Crystal record: Tl2RuCl2Br4 (C2/m)

The starting structure is a calculated one from the Alexandria database (agm004565059).

How was it computed?
VASP relaxed the cell in r2SCAN, with PBE PAW potentials (Cl, Br, Ru_pv, Tl_d), a 450 eV cutoff, Gaussian smearing of 0.1 eV. That geometry also served for the hybrid HSE06 (VASP). A copy was also relaxed with PBEsol (VASP) and the machine-learned potential SevenNet-l3i5.

Computing times, on virtual CPUs of a shared Intel Xeon server
Method | k-points | One run
r2SCAN (VASP) | 6×6×6 | not given
PBEsol (VASP) | 6×6×6 | not given
HSE06 (VASP) | 3×3×3 | not given
SevenNet-l3i5 | n/a | under 1 s on 1 CPU
PBEsol+DMFT (w2dynamics) | 6×6×6 | 18 min on 8 CPUs
One run is the wall time to compute the 9-atom cell from scratch, at fixed geometry with those k-points, plus any analysis of its bands, orbitals and charges, which differs between methods. DMFT's k-points and times are for primitive cells, which can have fewer atoms, and one run covers its bands and all the iterations of its loop.

Spin-orbit coupling is left out of the properties listed below, though the crystal holds Tl. The formation energy's elemental references include the Br2 molecule. The density of states is a broadened average over interpolated bands, and can be 20% or more from the value at the Fermi level itself. Bulk Tl2RuCl2Br4 was computed with parallel spins. At its relaxed geometry under PBEsol, one antiparallel start ends about 25 meV per magnetic atom higher, and no other order was tried.

Where are the atoms?
The crystal is monoclinic, C2/m (No. 12), with a = 11.957 Å, b = 7.409 Å, c = 7.549 Å, β = 128.5°. Its sites are Cl 4i (0.2435, 0, 0.279); Br 8j (0.4765, 0.261, 0.211); Ru 2a (0, 0, 0); Tl 4i (0.2498, 0, 0.729).

What does the calculation predict?
Property | Method and value
Band gap (eV) | r2SCAN gives 0.04, HSE06 gives 1.07, PBEsol gives 0.00
Formation energy (eV/atom) | r2SCAN gives −0.887, PBEsol gives −0.720, SevenNet-l3i5 gives −0.724
Spin moment per atom (μB) | r2SCAN gives 0.22, HSE06 gives 0.22, PBEsol gives 0.22
Volume per atom (Å³) | r2SCAN gives 29.06, PBEsol gives 26.96, SevenNet-l3i5 gives 30.85
Density of states at E_F (states/eV per atom) | PBEsol gives 0.54

The r2SCAN gap is so narrow that the bands may be crossed or inverted. Dynamical mean-field theory (PBEsol+DMFT in w2dynamics; U = 4.8 eV and J = 0.62 eV on Ru d; a static U of 3 eV on Br p and 4 eV on Cl p) describes the paramagnet at 600 K. Such results depend on U and J, and a gap is typically 0.6 eV off. The paramagnet is an insulator, whose states are 66% Ru d just below the gap and 76% just above. It has a gap of about 0.3 eV and unscreened d moments of up to 1.7 μB.

What is known of its stability?
At 0 K, SevenNet-l3i5 finds a vibration that is very soft or unstable.